Relaxed structures: Ga2AlN3

One point defect at a time was put into Ga2AlN3: N vacancy (site 5 of 6); Al vacancy (site 1 of 2). The perfect cell has 36 atoms. Its lattice was held, and the atoms relaxed.

A neutral N vacancy (site 5 of 6) in Ga2AlN3 (P3m1), 36-atom cell, spin-polarized, relaxed in PBE (VASP):
{"group": "P31m", "cell": {"a": 5.522, "c": 15.52}, "sites": [["Al", "1a", 0, 0, 0.5021], ["Al", "2b", "1/3", "2/3", 0.5026], ["Al", "3c", 0, 0.6677, 0.6632], ["Ga", "1a", 0, 0, 0.1688], ["Ga", "1a", 0, 0, 0.8308], ["Ga", "2b", "1/3", "2/3", 0.1657], ["Ga", "2b", "1/3", "2/3", 0.8301], ["Ga", "3c", 0, 0.6657, 0.337], ["Ga", "3c", 0, 0.682, 0.9961], ["N", "1a", 0, 0, 0.2961], ["N", "1a", 0, 0, 0.6254], ["N", "2b", "1/3", "2/3", 0.2943], ["N", "2b", "1/3", "2/3", 0.6261], ["N", "2b", "1/3", "2/3", 0.9563], ["N", "3c", 0, 0.6661, 0.4656], ["N", "3c", 0, 0.6679, 0.7867], ["N", "3c", 0, 0.6693, 0.1249]]}

A neutral Al vacancy (site 1 of 2) in Ga2AlN3 (P3m1), 36-atom cell, spin-polarized, relaxed in PBE (VASP):
{"group": "P31m", "cell": {"a": 5.522, "c": 15.52}, "sites": [["Al", "2b", "1/3", "2/3", 0.5055], ["Al", "3c", 0, 0.6625, 0.6638], ["Ga", "1a", 0, 0, 0.168], ["Ga", "1a", 0, 0, 0.8281], ["Ga", "2b", "1/3", "2/3", 0.1662], ["Ga", "2b", "1/3", "2/3", 0.8297], ["Ga", "3c", 0, 0.6648, 0.3365], ["Ga", "3c", 0, 0.6678, 0.9979], ["N", "1a", 0, 0, 0.2962], ["N", "1a", 0, 0, 0.6399], ["N", "1a", 0, 0, 0.9552], ["N", "2b", "1/3", "2/3", 0.2919], ["N", "2b", "1/3", "2/3", 0.6269], ["N", "2b", "1/3", "2/3", 0.9563], ["N", "3c", 0, 0.6166, 0.4595], ["N", "3c", 0, 0.6649, 0.7868], ["N", "3c", 0, 0.6679, 0.1246]]}
